Computed properties of Ba2Pb3SnS6 (C2)

This crystal was modelled from Ba5SnS6 (C2/m) by replacing 60% of the Ba by Pb in an ordered pattern.

Structure relaxed by HSE06 in our DFT code. Relaxed separately: r2SCAN (our DFT code) and the machine-learned potential PET-MAD-S 1.6.

Computing times, on virtual CPUs of a shared AMD EPYC server
Method | k-points | One run
HSE06 (our DFT code) | 2×2×2 | 56 s on 1 CPU
r2SCAN (our DFT code) | 4×4×4 | 2 min on 1 CPU
SCAN (VASP) | 4×4×4 | not given
TASK (GPAW) | 4×4×4 | not given
ωB97X (VASP) | 2×2×2 | not given
PET-MAD-S 1.6 | n/a | under 1 s on 1 CPU
One run is the wall time to compute the 12-atom cell from scratch, at fixed geometry with those k-points, plus any analysis of its bands, orbitals and charges, which differs between methods. Semilocal runs correct the energies, forces and stresses of HSE06 (our DFT code) for a coarse k-mesh, and a single run's time leaves them out.

A machine-learned potential finds that this structure, once disturbed, distorts and gains at least 6 meV per atom. Spin-orbit coupling is left out of the properties listed below, though the crystal holds Pb. The formation energy's elemental references include the S8 molecule. The HSE06 k-mesh is coarse, which can put its gap about 0.05 eV off.

The crystal is monoclinic (C2). Its primitive cell in POSCAR format:
Ba2Pb3SnS6
1.0
3.7813 -6.453 0.0301
3.7813 6.453 0.0301
-2.46 0 7.0501
S Sn Pb Ba
6 1 3 2
Direct
0.2486 0.244 0.7418
0.756 0.7514 0.2582
0.9456 0.607 0.7689
0.1145 0.435 0.2655
0.393 0.0544 0.2311
0.565 0.8855 0.7345
0.4791 0.5209 0.5
0.0119 0.9881 0
0.3306 0.6694 0
0.1589 0.8411 0.5
0.6663 0.3337 0
0.8306 0.1694 0.5

At 0 K, HSE06 finds it unstable, with imaginary vibration at the zone centre (down to 109i cm⁻¹).

Property | Method and value
Band gap (eV) | HSE06 gives 1.79, r2SCAN gives 1.51
Formation energy (eV/atom) | HSE06 gives −1.110, r2SCAN gives −1.223, PET-MAD-S 1.6 gives −1.239
Volume per atom (Å³) | HSE06 gives 28.75, r2SCAN gives 28.85, PET-MAD-S 1.6 gives 28.93
Harmonic-mean electron mass (m_e) | r2SCAN gives 0.242

ωB97X typically makes a semiconductor's gap 4.2 eV too wide. The hybrid ωB97X in the program VASP disagrees on the band gap, giving 5.83 eV.